Relaxed structures: LaZnSn

A uniaxial stress strained LaZnSn along [010]. Positive strain is tensile. Indices refer to the conventional cell of the ordered crystal (Ima2). On the hexagonal axes of the simpler crystal in which Zn and Sn aren't told apart, [010] is of the type <10-10>. The atoms and the rest of the lattice relaxed, so that the only stress is the imposed one.

LaZnSn (Ima2), relaxed in PBEsol (VASP):
{"group": "Ima2", "cell": {"a": 4.693, "b": 8.022, "c": 7.985}, "sites": [["La", "4b", 0.25, 0.748, 0.0011], ["Sn", "4b", 0.25, 0.1035, 0.7527], ["Zn", "4b", 0.25, 0.0612, 0.2462]]}

LaZnSn (Ima2), -1.6% uniaxial strain along [010], relaxed in PBEsol (VASP):
{"group": "Ima2", "cell": {"a": 4.656, "b": 7.897, "c": 8.195}, "sites": [["La", "4b", 0.25, 0.7498, 0.0001], ["Sn", "4b", 0.25, 0.1043, 0.7503], ["Zn", "4b", 0.25, 0.0593, 0.2496]]}

LaZnSn (Ima2), -0.8% uniaxial strain along [010], relaxed in PBEsol (VASP):
{"group": "Ima2", "cell": {"a": 4.683, "b": 7.961, "c": 8.059}, "sites": [["La", "4b", 0.25, 0.7485, 0.0009], ["Sn", "4b", 0.25, 0.1037, 0.752], ["Zn", "4b", 0.25, 0.0606, 0.2471]]}

LaZnSn (Ima2), +0.8% uniaxial strain along [010], relaxed in PBEsol (VASP):
{"group": "Ima2", "cell": {"a": 4.703, "b": 8.09, "c": 7.91}, "sites": [["La", "4b", 0.25, 0.7472, 0.0013], ["Sn", "4b", 0.25, 0.1033, 0.7536], ["Zn", "4b", 0.25, 0.0619, 0.2451]]}

LaZnSn (Ima2), +1.6% uniaxial strain along [010], relaxed in PBEsol (VASP):
{"group": "Ima2", "cell": {"a": 4.708, "b": 8.154, "c": 7.852}, "sites": [["La", "4b", 0.25, 0.7469, 0.0014], ["Sn", "4b", 0.25, 0.1032, 0.7538], ["Zn", "4b", 0.25, 0.0623, 0.2448]]}

LaZnSn (Ima2), +1.6% uniaxial strain along [010], other dimensions held, relaxed in PBEsol (VASP):
{"group": "Ima2", "cell": {"a": 4.695, "b": 8.154, "c": 7.975}, "sites": [["La", "4b", 0.25, 0.7483, 0.001], ["Sn", "4b", 0.25, 0.1038, 0.7523], ["Zn", "4b", 0.25, 0.0616, 0.2467]]}
